Relaxed structures: Pt2Pd5

In Pt2Pd5, every Pt atom was replaced by Ni or Cu. Each began in the structure of Pt2Pd5, and the atoms and the lattice relaxed within its symmetry.

Ni2Pd5 (C2/m), spin-polarized, relaxed in PBEsol (VASP):
{"group": "C2/m", "cell": {"a": 8.392, "b": 3.797, "c": 6.008, "beta": 98.91}, "sites": [["Ni", "4i", 0.2161, 0.5, 0.1386], ["Pd", "2a", 0, 0, 0], ["Pd", "4i", 0.0752, 0.5, 0.7259], ["Pd", "4i", 0.1444, 0, 0.428]]}

Cu2Pd5 (C2/m), relaxed in r2SCAN (VASP):
{"group": "C2/m", "cell": {"a": 8.54, "b": 3.82, "c": 6.121, "beta": 99.0}, "sites": [["Cu", "4i", 0.2154, 0.5, 0.1397], ["Pd", "2a", 0, 0, 0], ["Pd", "4i", 0.0735, 0.5, 0.7246], ["Pd", "4i", 0.1448, 0, 0.4286]]}

Cu2Pd5 (C2/m), relaxed in PBEsol (VASP):
{"group": "C2/m", "cell": {"a": 8.469, "b": 3.794, "c": 6.05, "beta": 98.78}, "sites": [["Cu", "4i", 0.2154, 0.5, 0.1398], ["Pd", "2a", 0, 0, 0], ["Pd", "4i", 0.0731, 0.5, 0.7232], ["Pd", "4i", 0.1447, 0, 0.4284]]}

Cu2Pd5 (C2/m), held on the lattice of Pt2Pd5, relaxed in r2SCAN (VASP):
{"group": "C2/m", "cell": {"a": 8.763, "b": 3.921, "c": 6.187, "beta": 97.87}, "sites": [["Cu", "4i", 0.2153, 0.5, 0.1402], ["Pd", "2a", 0, 0, 0], ["Pd", "4i", 0.0729, 0.5, 0.7243], ["Pd", "4i", 0.1451, 0, 0.4282]]}

Cu2Pd5 (C2/m), held on the lattice of Pt2Pd5, relaxed in PBEsol (VASP):
{"group": "C2/m", "cell": {"a": 8.682, "b": 3.886, "c": 6.13, "beta": 97.96}, "sites": [["Cu", "4i", 0.2152, 0.5, 0.1402], ["Pd", "2a", 0, 0, 0], ["Pd", "4i", 0.0725, 0.5, 0.7227], ["Pd", "4i", 0.1448, 0, 0.4282]]}
